Relaxed structures: In8TeSSe6

The amount of Zn in In8TeSSe6 was varied, by putting it in place of one In atom (site 4 of 8) in cells of 32 and 16 atoms. In each cell the atoms and the lattice relaxed.

Zn substituting for In (site 4 of 8) in In8TeSSe6 (Cm), 6.25% Zn, relaxed in r2SCAN+D3(BJ):
32
Lattice="-1.3436 -4.0474 6.8713 -1.3398 4.0495 6.8733 -15.6375 2.0151 -6.5853" pbc="T T T"
Se -13.53 2.083 -3.829
In -15.099 2.009 -1.725
In -6.909 -0.007 -1.312
Se -11.083 2.015 -0.973
Se -14.232 -0.006 -0.281
Se -14.146 4.042 -0.336
Se -5.911 2.016 0.051
In -10.352 -2.03 1.576
In -10.343 2.019 1.581
Zn -15.644 -0.006 1.746
In -15.775 4.044 1.739
Se -2.913 0.052 1.791
In -7.599 2.018 2.062
S -11.599 -0.004 2.509
S -11.601 4.043 2.509
Se -14.874 1.951 3.042
Te -6.345 -0.013 3.513
In -2.19 -0.004 4.329
In -10.981 -0.005 4.981
In -10.975 4.043 4.978
In -16.441 2.03 5.148
Se -3.584 -2.02 5.31
Se -3.622 2.029 5.253
In -8.253 -0.007 5.562
Se -12.428 2.023 5.896
Se -7.251 2.017 6.923
In -2.607 -2.021 7.829
In -2.875 2.029 7.794
Se -4.252 -0.045 8.663
In -8.949 2.019 8.927
Te -7.685 -0.001 10.384
In -3.533 0.013 11.201

Zn substituting for In (site 4 of 8) in In8TeSSe6 (Cm), 6.25% Zn, relaxed in PBE+D3(BJ):
32
Lattice="-1.3468 -4.058 6.8892 -1.3417 4.0604 6.8916 -15.4044 2.0176 -6.5514" pbc="T T T"
Se -13.276 2.084 -3.788
In -14.875 2.008 -1.686
In -6.774 -0.008 -1.282
Se -10.982 2.02 -0.952
Se -13.907 4.05 -0.287
Se -13.981 -0.01 -0.232
Se -5.754 2.02 0.089
In -10.238 -2.035 1.608
In -10.227 2.025 1.613
Zn -15.41 -0.009 1.801
Se -2.955 0.056 1.784
In -15.556 4.051 1.794
In -7.476 2.023 2.096
S -11.496 -0.004 2.547
S -11.499 4.054 2.545
Se -14.622 1.954 3.101
Te -6.205 -0.015 3.551
In -2.207 -0.01 4.332
In -10.856 -0.005 5.027
In -10.85 4.053 5.023
In -16.219 2.035 5.205
Se -3.627 -2.026 5.319
Se -3.656 2.033 5.259
In -8.12 -0.008 5.61
Se -12.33 2.028 5.935
Se -7.097 2.022 6.979
In -2.61 -2.028 7.848
In -2.9 2.032 7.815
Se -4.298 -0.052 8.675
In -8.83 2.024 8.977
Te -7.547 0 10.44
In -3.551 0.016 11.223

Zn substituting for In (site 4 of 8) in In8TeSSe6 (Cm), 12.5% Zn, relaxed in r2SCAN+D3(BJ):
16
Lattice="0 4.0476 0 -1.3482 0 6.8628 15.4663 -2.0238 6.5296" pbc="T T T"
Zn 1.36 2.024 1.458
Se 1.918 0 2.677
In 5.915 2.024 4.639
In 0.517 0 4.887
In 8.638 2.024 5.227
Se 4.456 0 5.542
Se 1.391 2.024 6.3
Se 9.638 0 6.589
In 14.181 0 7.517
In 5.184 0 8.1
Se 12.651 2.024 8.347
In 7.926 0 8.582
S 3.934 2.024 9.035
Te 9.194 2.024 10.035
In 13.271 2.024 10.908
Se 11.872 0 11.871

Zn substituting for In (site 4 of 8) in In8TeSSe6 (Cm), 12.5% Zn, relaxed in PBE+D3(BJ):
16
Lattice="0 4.0566 0 -1.3519 0 6.8807 15.2372 -2.0283 6.4933" pbc="T T T"
Zn 1.358 2.028 1.464
Se 1.942 0 2.691
In 5.813 2.028 4.629
In 0.503 0 4.894
In 8.544 2.028 5.22
Se 4.326 0 5.524
Se 1.399 2.028 6.317
Se 9.568 0 6.591
In 13.942 0 7.484
In 5.068 0 8.093
Se 12.376 2.028 8.305
In 7.817 0 8.575
S 3.805 2.028 9.035
Te 9.105 2.028 10.035
In 13.018 2.028 10.876
Se 11.598 0 11.845
